Crystal record: SnSc2Te4 (R-3m)

SnSc2Te4 was derived from GeBi2Te4 (R-3m) by replacing Bi by Sb, then replacing Sb by Sc, then replacing Ge by Sn.

Our DFT code relaxed the cell in rVV10, with our DFT code's soft PAW datasets, plane waves to 420 eV, Gaussian smearing of 0.02 eV. That geometry also served for the hybrid HSE06 (our DFT code). A copy was also relaxed with r2SCAN+rVV10 (our DFT code).

Computing times, on virtual CPUs of a shared Intel Xeon (Granite Rapids) server
Method | k-points | One run
rVV10 (our DFT code) | 7×7×7 | 75 s on 1 CPU
r2SCAN+rVV10 (our DFT code) | 7×7×7 | 89 s on 1 CPU
HSE06 (our DFT code) | 4×4×4 | 3.6 min on 2 CPUs
One run is the wall time to compute the 7-atom cell from scratch, at fixed geometry with those k-points, plus any analysis of its bands, orbitals and charges, which differs between methods.

Spin-orbit coupling is left out of the properties listed below, though the crystal holds Te. In rVV10, the conduction edge lies off the points of symmetry and was only roughly located, which at times puts the electron mass 10% or more off. In rVV10, the valence edge lies off the points of symmetry and was only roughly located, which at times puts the hole mass 10% or more off. The geometry comes from the rVV10 functional, which tends to make lattice constants too large, by up to about 3%.

Property | Method and value
Band gap (eV) | rVV10 gives 0.41, HSE06 gives 0.82, r2SCAN+rVV10 gives 0.47
Formation energy (eV/atom) | rVV10 gives −0.879, r2SCAN+rVV10 gives −1.049
Volume per atom (Å³) | rVV10 gives 31.71, r2SCAN+rVV10 gives 30.73
Bulk modulus (GPa) | rVV10 gives 33
Harmonic-mean electron mass (m_e) | rVV10 gives 1.306, r2SCAN+rVV10 gives 1.069
Harmonic-mean hole mass (m_e) | rVV10 gives 0.48, r2SCAN+rVV10 gives 0.43

In rVV10 the gap is indirect; the valence edge is mainly Te p; the conduction edge is mainly Sc d. With 9×9×9 k-points in place of 7×7×7, rVV10 gives a harmonic-mean electron mass of 1.176 m_e. Local-orbital LDA in the program CP2K disagrees on the band gap, giving 0.11 eV.

At 0 K, rVV10 finds no imaginary vibration at the zone centre.

The crystal is trigonal (R-3m). Its primitive cell in fractional coordinates:
a, b, c = 4.275, 4.275, 14.236 Å; α, β, γ = 98.64°, 90°, 60°
Sn 0 0 0
Te 0.128 0.744 0.616
Te 0.872 0.256 0.384
Te 0.2852 0.4295 0.1443
Te 0.7148 0.5705 0.8557
Sc 0.4262 0.1476 0.7215
Sc 0.5738 0.8524 0.2785